Ba3MnPtO6 (R-3c)

The starting structure is that of Sr3MgIrO6 (R-3c), with Mg replaced by Mn, Sr replaced by Ba, and Ir replaced by Pt.

VASP relaxed the atoms and the lattice in PBE+U, with PBE PAW potentials (O, Mn_pv, Ba_sv_GW, Pt), a 520 eV cutoff, Gaussian smearing of 0.05 eV, U = 3.9 eV on Mn d and 3×3×3 k-points along the computed cell's own vectors. r2SCAN was run once at that geometry, with no U, from the same starting spins. The spins are collinear and spin–orbit coupling is left out, so no moment has an orbital part. An atom's moment is the part within a sphere round it, so the atoms' moments needn't add up to the cell's. In a test, such moments on V to Ni lay typically 0.2 to 0.4 μB from measured ordered moments. In a test, a search of spin orders like the one below ended with antiparallel spins for three in four known antiferromagnets, and with parallel ones for seven in eight ferromagnets.

Computing times, on virtual CPUs of a shared Intel Xeon server
Method | k-points | Work | Runs | Total CPU time
PBE+U (VASP) | 3×3×3 | 1 cell of 22 atoms, relaxed | 3 | 33 min
r2SCAN (VASP) | 3×3×3 | 1 cell of 22 atoms, fixed geometry | 1 | 25 min
A total includes any relaxation, mostly from another method's geometry, and further runs for band edges, spin states, other properties or references, whose cells and meshes can differ.

The PBE+U formation energy is against the pure elements, each relaxed by the same method but with no U on Mn. It includes the fitted corrections of Wang et al. (2021) that the Materials Project uses: −0.687 eV for each O and −1.668 eV for each Mn. In a test on known compounds, such values lay typically 0.05 eV per atom from measured enthalpies, and over 0.18 in one case of ten. It doesn't show whether the crystal is stable against other compounds.

Net spin moment of the 22-atom cell: PBE+U gives 10.00 μB, r2SCAN gives 10.00 μB
Formation energy: PBE+U gives −2.416 eV/atom
Volume: PBE+U gives 16.01 Å³ per atom

In PBE+U the state given has parallel spins, and a gap at the computed k-points. Its spins started with sizes of 5 μB on Mn. The crystal was first relaxed from a start with parallel spins, and one other pattern of signs was then tried at that geometry. The first state is the one given. The other had antiparallel spins that cancel, and lay within 1 meV per atom of Mn of it, above or below. So small a difference leaves the true order open. The relaxation kept the symmetry of the atoms and their starting spins. Any distortions of under 0.02 Å were then averaged out.

The crystal is trigonal (R-3c). Its 22-atom cell in fractional coordinates:
a, b, c = 7.069, 7.069, 7.069 Å; α, β, γ = 92.51°, 92.51°, 92.51°
O 0.2767 0.9632 0.0952
O 0.0952 0.2767 0.9632
O 0.9632 0.0952 0.2767
O 0.5368 0.2233 0.4048
O 0.4048 0.5368 0.2233
O 0.2233 0.4048 0.5368
O 0.7233 0.0368 0.9048
O 0.9048 0.7233 0.0368
O 0.0368 0.9048 0.7233
O 0.4632 0.7767 0.5952
O 0.7767 0.5952 0.4632
O 0.5952 0.4632 0.7767
Mn 0.75 0.75 0.75
Mn 0.25 0.25 0.25
Ba 0.75 0.3888 0.1112
Ba 0.1112 0.75 0.3888
Ba 0.6112 0.8888 0.25
Ba 0.25 0.6112 0.8888
Ba 0.8888 0.25 0.6112
Ba 0.3888 0.1112 0.75
Pt 0.5 0.5 0.5
Pt 0 0 0

Spin moments in μB, in the same order of atoms:
PBE+U: 0.02 0.02 0.02 0.02 0.02 0.02 0.02 0.02 0.02 0.02 0.02 0.02 4.59 4.59 0.00 0.00 0.00 0.00 0.00 0.00 0.01 0.01
r2SCAN: 0.04 0.04 0.04 0.04 0.04 0.04 0.04 0.04 0.04 0.04 0.04 0.04 4.49 4.49 0.00 0.00 0.00 0.00 0.00 0.00 0.01 0.01